Crystal record: AcZnAsO (P4/nmm)

The starting structure is a calculated one from the Open Quantum Materials Database.

HSE06: hybrid DFT (VASP), gave the structure
r2SCAN: meta-GGA DFT (VASP), relaxed for itself
MACE-MPA-0: machine-learned potential, relaxed for itself
TASK: meta-GGA DFT (VASP), at the HSE06 geometry

Computing times, on virtual CPUs of a shared AMD EPYC server
Method | k-points | One run
HSE06 (VASP) | 4×4×2 | 5.9 min on 16 CPUs
r2SCAN (VASP) | 6×6×3 | 3.5 min on 4 CPUs
TASK (VASP) | 6×6×3 | 6.1 min on 1 CPU
MACE-MPA-0 | n/a | under 1 s on 1 CPU
One run is the wall time to compute the 8-atom cell from scratch, at fixed geometry with those k-points, plus any analysis of its bands, orbitals and charges, which differs between methods. Semilocal runs correct the energies, forces and stresses of HSE06 (VASP) for a coarse k-mesh, and a single run's time leaves them out.

Spin-orbit coupling is left out of the properties listed below, though the crystal holds Ac. TASK is a meta-GGA for band gaps, whose exchange depends strongly on the kinetic energy density, with LDA correlation. The HSE06 k-mesh is coarse, which can put its gap about 0.05 eV off.

Property | Method and value
Band gap (eV) | HSE06 gives 1.18, r2SCAN gives 0.69, TASK gives 1.24
Formation energy (eV/atom) | HSE06 gives −2.019, r2SCAN gives −2.093, MACE-MPA-0 gives −1.943
Volume per atom (Å³) | HSE06 gives 20.43, r2SCAN gives 20.40, MACE-MPA-0 gives 20.20
Bulk modulus (GPa) | MACE-MPA-0 gives 71
Harmonic-mean electron mass (m_e) | r2SCAN gives 0.224, TASK gives 0.230
Harmonic-mean hole mass (m_e) | r2SCAN gives 0.35, TASK gives 0.40
Shear modulus (GPa) | MACE-MPA-0 gives 36
Debye temperature from elasticity (K) | MACE-MPA-0 gives 259

In HSE06 the gap is direct; the valence edge is mainly As p; the conduction edge is mainly Zn s. PBEsol in the program VASP disagrees on the band gap, giving 0.27 eV.

At 0 K, PBEsol in the program VASP finds no imaginary vibration at the zone centre.

The crystal is tetragonal (P4/nmm). Its primitive cell in fractional coordinates:
a, b, c = 4.182, 4.182, 9.344 Å; α, β, γ = 90°, 90°, 90°
O 0 0 0.5
O 0.5 0.5 0.5
Zn 0 0 0
Zn 0.5 0.5 0
As 0.5 0 0.8377
As 0 0.5 0.1623
Ac 0.5 0 0.3625
Ac 0 0.5 0.6375

Ac has 4 O at 2.45 Å.